Trigonal Pb2Sn2HgS5 from first principles

Pb2Sn2HgS5 was built from Pb2Sn2ZnS5 (R3m; itself made from PbS by substitution) by replacing Zn by Hg.

How was it computed?
VASP relaxed the cell in PBEsol, with PBE PAW potentials (S, Sn_d, Hg, Pb_d), a 450 eV cutoff, Gaussian smearing of 0.1 eV. That geometry also served for the hybrid HSE06 (VASP). A copy was also relaxed with the machine-learned potential MACE-MPA-0.

Computing times, on virtual CPUs of a shared Intel Xeon server
Method | k-points | One run
PBEsol (VASP) | 9×9×9 | 3.3 min on 4 CPUs
r2SCAN (VASP) | 9×9×9 | 4.3 min on 16 CPUs
HSE06 (VASP) | 5×5×5 | 60 min on 16 CPUs
MACE-MPA-0 | n/a | under 1 s on 1 CPU
One run is the wall time to compute the 10-atom cell from scratch, at fixed geometry with those k-points, plus any analysis of its bands, orbitals and charges, which differs between methods.

A machine-learned potential finds that this structure, once disturbed, distorts and gains at least 29 meV per atom. Spin-orbit coupling is left out of the properties listed below, though the crystal holds Hg and Pb. The formation energy's elemental references include the S8 molecule.

Where are the atoms?
The crystal is trigonal (R3m). Its primitive cell in POSCAR format:
Pb2Sn2HgS5
1.0
-4.0878 0 0
2.0439 -3.5401 0
2.0439 1.18 16.4241
S Hg Sn Pb
5 1 2 2
Direct
0.5983 0.2992 0.8975
0.7992 0.8996 0.6988
0.9909 0.4954 0.4863
0.2042 0.1021 0.3063
0.4073 0.7037 0.111
0.5981 0.799 0.3971
0.1983 0.5991 0.7974
0.8068 0.4034 0.2103
0.0026 0.0013 0.0039
0.3942 0.1971 0.5913

What is known of its stability?
At 0 K, MACE-MPA-0 finds a vibration that is very soft or unstable.

What does the calculation predict?
Method | Band gap (eV) | Formation energy (eV/atom) | Volume per atom (Å³)
PBEsol | 0.12 | −0.407 | 23.77
HSE06 | 0.50 | n/a | n/a
MACE-MPA-0 | n/a | −0.372 | 25.20

The PBEsol gap is so narrow that the bands may be crossed or inverted.